HfIrCu2 (P4/mmm)

This crystal was modelled from HfIrRh2 (P4/mmm) by replacing Rh by Cu.

Method
Our DFT code relaxed the cell in r2SCAN, with our DFT code's soft PAW datasets, plane waves to 500 eV, Gaussian smearing of 0.1 eV. A copy was also relaxed with PBEsol (our DFT code).

Computing times, on virtual CPUs of a shared AMD EPYC server
Method | k-points | One run
r2SCAN (our DFT code) | 10×10×10 | 36 s on 1 CPU
PBEsol (our DFT code) | 10×10×10 | 33 s on 1 CPU
rSCAN (GPAW) | 10×10×10 | not given
HSE06 (our DFT code) | 8×8×8 | 32 s on 4 CPUs
One run is the wall time to compute the 4-atom cell from scratch, at fixed geometry with those k-points, plus any analysis of its bands, orbitals and charges, which differs between methods.

The plasma energy is the unscreened one, from the bands' slopes on the Fermi surface, which was sampled on a fine grid of its own, and not on the k-mesh. It is not the plasmon's energy, which is shifted by transitions between bands. Among metals that have been measured, Drude fits to optical data mostly come within 10% of such values for simple and noble metals. They are up to about 40% lower for transition metals and their compounds, and lower still for strongly correlated ones. The mean over directions is a root mean square, and can be far from the value in any one direction: here the values in the basal plane and along c differ by a factor of up to 1.6. Spin-orbit coupling can matter with Hf and Ir: in tests on metals with 5d elements, it lowered the plasma energy by 5% typically and 17% at most. The resistivity is only the part that phonons cause in a perfect, ordered crystal, by the Boltzmann equation with harmonic phonons and no thermal expansion. In tests, half of 74 compounds measured 1.1 to 2 times r2SCAN's value, or 1.2 to 2.1 times PBEsol's, in part from their defects. A quarter measured more, carbides often several times as much, and a few about a third less than was computed. Spin-orbit coupling is left out, and can matter with Hf or Ir: in tests with Ta, W, Re, Ir and Pt, leaving it out put the resistivity 4 to 36% low. The mean over directions is the inverse of the mean conductivity, and is near a polycrystal's value.

Properties
Property | Method and value
Formation energy (eV/atom) | r2SCAN gives −0.344, PBEsol gives −0.310
Volume per atom (Å³) | r2SCAN gives 14.50, PBEsol gives 14.27
Resistivity from phonons at 300 K (mean over directions), in μΩ cm | r2SCAN gives 25.4, PBEsol gives 25.8
Drude plasma energy (mean over directions), in eV | r2SCAN gives 4.80, PBEsol gives 4.68

It has no band gap in r2SCAN. It has none in HSE06 either.

Stability
At 0 K, r2SCAN finds no imaginary vibration in a supercell of 108 atoms.

Structure
The crystal is tetragonal (P4/mmm). Its primitive cell in fractional coordinates:
a, b, c = 3.806, 3.806, 4.003 Å; α, β, γ = 90°, 90°, 90°
Cu 0 0.5 0.5
Cu 0.5 0 0.5
Hf 0 0 0
Ir 0.5 0.5 0